Relaxed structures: NbCuZn2

In NbCuZn2, a fraction x of the Cu atoms was replaced by Au. Every composition used one cell of 12 atoms with 3 of these sites, and the atoms and the lattice relaxed.

NbCuZn2 (Cmmm), relaxed in r2SCAN (our DFT code):
{"group": "Cmmm", "cell": {"a": 3.977, "b": 3.984, "c": 7.146}, "sites": [["Cu", "2d", 0, 0, 0.5], ["Nb", "2a", 0, 0, 0], ["Zn", "4l", 0, 0.5, 0.2812]]}

NbCuZn2 (Cmmm), relaxed in PBEsol (our DFT code):
{"group": "Cmmm", "cell": {"a": 3.942, "b": 3.951, "c": 7.142}, "sites": [["Cu", "2d", 0, 0, 0.5], ["Nb", "2a", 0, 0, 0], ["Zn", "4l", 0, 0.5, 0.2796]]}

NbCuZn2 (Cmmm), relaxed in BEEF-vdW (VASP):
{"group": "Cmmm", "cell": {"a": 4.01, "b": 4.018, "c": 7.382}, "sites": [["Cu", "2d", 0, 0, 0.5], ["Nb", "2a", 0, 0, 0], ["Zn", "4l", 0, 0.5, 0.2755]]}

NbCuZn2 (Cmmm), relaxed in r2SCAN+SOC (our DFT code):
{"group": "Cmmm", "cell": {"a": 3.975, "b": 3.983, "c": 7.15}, "sites": [["Cu", "2d", 0, 0, 0.5], ["Nb", "2a", 0, 0, 0], ["Zn", "4l", 0, 0.5, 0.2812]]}

NbCuZn2 (Cmmm), relaxed in optB88-vdW (SIESTA):
{"group": "Cmmm", "cell": {"a": 3.975, "b": 3.983, "c": 7.21}, "sites": [["Cu", "2d", 0, 0, 0.5], ["Nb", "2a", 0, 0, 0], ["Zn", "4l", 0, 0.5, 0.2786]]}

Nb3Cu2AuZn6 (Cmmm), relaxed in PBEsol (our DFT code):
{"group": "Cmmm", "cell": {"a": 3.954, "b": 11.906, "c": 7.368}, "sites": [["Au", "2d", 0, 0, 0.5], ["Cu", "4j", 0, 0.3306, 0.5], ["Nb", "2a", 0, 0, 0], ["Nb", "4i", 0, 0.3331, 0], ["Zn", "4l", 0, 0.5, 0.2668], ["Zn", "8n", 0, 0.1712, 0.2717]]}

Nb3Cu2AuZn6 (Cmmm), relaxed in BEEF-vdW (VASP):
{"group": "Cmmm", "cell": {"a": 4.018, "b": 12.108, "c": 7.628}, "sites": [["Au", "2d", 0, 0, 0.5], ["Cu", "4j", 0, 0.3287, 0.5], ["Nb", "2a", 0, 0, 0], ["Nb", "4i", 0, 0.3332, 0], ["Zn", "4l", 0, 0.5, 0.2633], ["Zn", "8n", 0, 0.1704, 0.2671]]}

Nb3Cu2AuZn6 (Cmmm), relaxed in r2SCAN+SOC (our DFT code):
{"group": "Cmmm", "cell": {"a": 3.987, "b": 12.003, "c": 7.379}, "sites": [["Au", "2d", 0, 0, 0.5], ["Cu", "4j", 0, 0.3308, 0.5], ["Nb", "2a", 0, 0, 0], ["Nb", "4i", 0, 0.333, 0], ["Zn", "4l", 0, 0.5, 0.2682], ["Zn", "8n", 0, 0.1712, 0.2733]]}

Nb3Cu2AuZn6 (Cmmm), relaxed in HSE06 (our DFT code):
{"group": "Cmmm", "cell": {"a": 3.992, "b": 12.005, "c": 7.533}, "sites": [["Au", "2d", 0, 0, 0.5], ["Cu", "4j", 0, 0.3306, 0.5], ["Nb", "2a", 0, 0, 0], ["Nb", "4i", 0, 0.3328, 0], ["Zn", "4l", 0, 0.5, 0.2653], ["Zn", "8n", 0, 0.1703, 0.2691]]}

Nb3Cu2AuZn6 (Cmmm), relaxed in optB88-vdW (SIESTA):
{"group": "Cmmm", "cell": {"a": 3.979, "b": 11.993, "c": 7.464}, "sites": [["Au", "2d", 0, 0, 0.5], ["Cu", "4j", 0, 0.3293, 0.5], ["Nb", "2a", 0, 0, 0], ["Nb", "4i", 0, 0.333, 0], ["Zn", "4l", 0, 0.5, 0.2649], ["Zn", "8n", 0, 0.1704, 0.269]]}

Nb3CuAu2Zn6 (Cmmm), relaxed in PBEsol (our DFT code):
{"group": "Cmmm", "cell": {"a": 3.967, "b": 12.02, "c": 7.533}, "sites": [["Au", "4j", 0, 0.1601, 0.5], ["Cu", "2c", 0, 0.5, 0.5], ["Nb", "2b", 0, 0.5, 0], ["Nb", "4i", 0, 0.1668, 0], ["Zn", "4k", 0, 0, 0.2617], ["Zn", "8n", 0, 0.336, 0.2626]]}

Nb3CuAu2Zn6 (Cmmm), relaxed in BEEF-vdW (VASP):
{"group": "Cmmm", "cell": {"a": 4.032, "b": 12.243, "c": 7.788}, "sites": [["Au", "4j", 0, 0.1589, 0.5], ["Cu", "2c", 0, 0.5, 0.5], ["Nb", "2b", 0, 0.5, 0], ["Nb", "4i", 0, 0.1667, 0], ["Zn", "4k", 0, 0, 0.2573], ["Zn", "8n", 0, 0.3352, 0.2584]]}

Nb3CuAu2Zn6 (Cmmm), relaxed in r2SCAN+SOC (our DFT code):
{"group": "Cmmm", "cell": {"a": 3.997, "b": 12.124, "c": 7.548}, "sites": [["Au", "4j", 0, 0.1599, 0.5], ["Cu", "2c", 0, 0.5, 0.5], ["Nb", "2b", 0, 0.5, 0], ["Nb", "4i", 0, 0.1667, 0], ["Zn", "4k", 0, 0, 0.2631], ["Zn", "8n", 0, 0.3359, 0.264]]}

Nb3CuAu2Zn6 (Cmmm), relaxed in HSE06 (our DFT code):
{"group": "Cmmm", "cell": {"a": 4.002, "b": 12.112, "c": 7.688}, "sites": [["Au", "4j", 0, 0.1601, 0.5], ["Cu", "2c", 0, 0.5, 0.5], ["Nb", "2b", 0, 0.5, 0], ["Nb", "4i", 0, 0.1664, 0], ["Zn", "4k", 0, 0, 0.2604], ["Zn", "8n", 0, 0.3354, 0.2613]]}

Nb3CuAu2Zn6 (Cmmm), relaxed in optB88-vdW (SIESTA):
{"group": "Cmmm", "cell": {"a": 4.0, "b": 12.105, "c": 7.622}, "sites": [["Au", "4j", 0, 0.1597, 0.5], ["Cu", "2c", 0, 0.5, 0.5], ["Nb", "2b", 0, 0.5, 0], ["Nb", "4i", 0, 0.1667, 0], ["Zn", "4k", 0, 0, 0.2597], ["Zn", "8n", 0, 0.3356, 0.2602]]}

NbAuZn2 (Cmmm), relaxed in r2SCAN (our DFT code):
{"group": "Cmmm", "cell": {"a": 4.073, "b": 4.101, "c": 7.556}, "sites": [["Au", "2d", 0, 0, 0.5], ["Nb", "2a", 0, 0, 0], ["Zn", "4l", 0, 0.5, 0.2584]]}

NbAuZn2 (Cmmm), relaxed in PBEsol (our DFT code):
{"group": "Cmmm", "cell": {"a": 4.035, "b": 4.062, "c": 7.538}, "sites": [["Au", "2d", 0, 0, 0.5], ["Nb", "2a", 0, 0, 0], ["Zn", "4l", 0, 0.5, 0.2575]]}

NbAuZn2 (Cmmm), relaxed in BEEF-vdW (VASP):
{"group": "Cmmm", "cell": {"a": 4.102, "b": 4.126, "c": 7.816}, "sites": [["Au", "2d", 0, 0, 0.5], ["Nb", "2a", 0, 0, 0], ["Zn", "4l", 0, 0.5, 0.2534]]}

NbAuZn2 (Cmmm), relaxed in r2SCAN+SOC (our DFT code):
{"group": "Cmmm", "cell": {"a": 4.069, "b": 4.098, "c": 7.544}, "sites": [["Au", "2d", 0, 0, 0.5], ["Nb", "2a", 0, 0, 0], ["Zn", "4l", 0, 0.5, 0.259]]}

NbAuZn2 (Cmmm), relaxed in HSE06 (our DFT code):
{"group": "Cmmm", "cell": {"a": 4.054, "b": 4.086, "c": 7.717}, "sites": [["Au", "2d", 0, 0, 0.5], ["Nb", "2a", 0, 0, 0], ["Zn", "4l", 0, 0.5, 0.2568]]}

NbAuZn2 (Cmmm), relaxed in optB88-vdW (SIESTA):
{"group": "Cmmm", "cell": {"a": 4.054, "b": 4.086, "c": 7.677}, "sites": [["Au", "2d", 0, 0, 0.5], ["Nb", "2a", 0, 0, 0], ["Zn", "4l", 0, 0.5, 0.2548]]}
